Relaxed structures: PtSnSe

In PtSnSe, a fraction x of the Sn atoms was replaced by Ge. Every composition used one cell of 12 atoms with 4 of these sites, and the atoms and the lattice relaxed.

Pt4Sn3GeSe4 (P1), relaxed in PBEsol (VASP):
12
Lattice="6.2154 -0.0445 0.0396 -0.0446 6.2316 -0.0455 0.0395 -0.0453 6.1916" pbc="T T T"
Pt 0.043 1.589 0.013
Pt 3.014 4.685 0.009
Ge 0.722 3.913 0.7
Sn 3.855 2.321 0.775
Se 0.784 0.781 2.317
Se 3.849 5.381 2.321
Pt 6.197 4.637 3.012
Pt 3.1 1.445 3.116
Sn 2.314 3.842 3.822
Sn 5.47 2.26 3.873
Se 2.381 0.73 5.451
Se 5.494 5.312 5.466

Pt4Sn3GeSe4 (P1), relaxed in r2SCAN (VASP):
12
Lattice="6.2599 -0.0392 0.0349 -0.0392 6.2847 -0.0408 0.0348 -0.0407 6.2344" pbc="T T T"
Pt 0.032 1.627 0.015
Pt 3.02 4.706 0.014
Ge 0.717 3.953 0.701
Sn 3.87 2.334 0.77
Se 0.788 0.795 2.342
Se 3.877 5.43 2.347
Pt -0.001 4.703 2.994
Pt 3.134 1.484 3.136
Sn 2.347 3.888 3.843
Sn 5.522 2.281 3.886
Se 2.395 0.749 5.493
Se 5.536 5.358 5.512

Pt2SnGeSe2 (P21), relaxed in PBEsol (VASP):
{"group": "P2_1", "cell": {"a": 6.152, "b": 6.123, "c": 6.183, "beta": 91.78}, "sites": [["Ge", "2a", 0.3827, 0.1176, 0.37], ["Pt", "2a", 0.0105, 0.0058, 0.2422], ["Pt", "2a", 0.4943, 0.9902, 0.7426], ["Se", "2a", 0.1225, 0.8797, 0.8732], ["Se", "2a", 0.3821, 0.381, 0.8634], ["Sn", "2a", 0.1267, 0.622, 0.381]]}

Pt2SnGeSe2 (P21), relaxed in r2SCAN (VASP):
{"group": "P2_1", "cell": {"a": 6.191, "b": 6.163, "c": 6.237, "beta": 91.57}, "sites": [["Ge", "2a", 0.3848, 0.1161, 0.3696], ["Pt", "2a", 0.0132, 0.0062, 0.2455], ["Pt", "2a", 0.4962, 0.99, 0.739], ["Se", "2a", 0.1219, 0.8806, 0.8726], ["Se", "2a", 0.3822, 0.3824, 0.8621], ["Sn", "2a", 0.1239, 0.6208, 0.3792]]}

Pt4SnGe3Se4 (P1), relaxed in PBEsol (VASP):
12
Lattice="6.0872 0.0509 0.0471 0.051 6.1212 -0.0527 0.0469 -0.0524 6.0619" pbc="T T T"
Pt 6.07 1.611 0.088
Ge 3.773 2.309 0.739
Ge 0.78 3.82 0.684
Se 0.783 0.771 2.281
Se 3.827 5.285 2.297
Pt 0.14 4.594 2.946
Pt 3.05 1.556 2.992
Ge 2.367 3.828 3.718
Sn 5.374 2.343 3.804
Se 2.384 0.798 5.36
Se 5.475 5.3 5.37
Pt 3.085 4.503 6.011

Pt4SnGe3Se4 (P1), relaxed in r2SCAN (VASP):
12
Lattice="6.1256 0.0454 0.0416 0.0454 6.1732 -0.0479 0.0415 -0.0478 6.0971" pbc="T T T"
Pt 6.095 1.64 0.086
Ge 3.783 2.32 0.733
Ge 0.767 3.86 0.686
Se 0.782 0.782 2.301
Se 3.841 5.324 2.321
Pt 3.075 1.59 3.006
Pt 0.148 4.617 2.967
Ge 2.388 3.865 3.733
Sn 5.417 2.351 3.813
Se 2.395 0.816 5.396
Se 5.504 5.338 5.407
Pt 3.081 4.523 6.049

PtGeSe (Pca21), relaxed in HSE06 (VASP):
{"group": "Pca2_1", "cell": {"a": 6.023, "b": 6.076, "c": 5.996}, "sites": [["Ge", "4a", 0.1182, 0.6249, 0.1173], ["Pt", "4a", 0.0081, 0.7424, 0.4963], ["Se", "4a", 0.1166, 0.137, 0.3845]]}
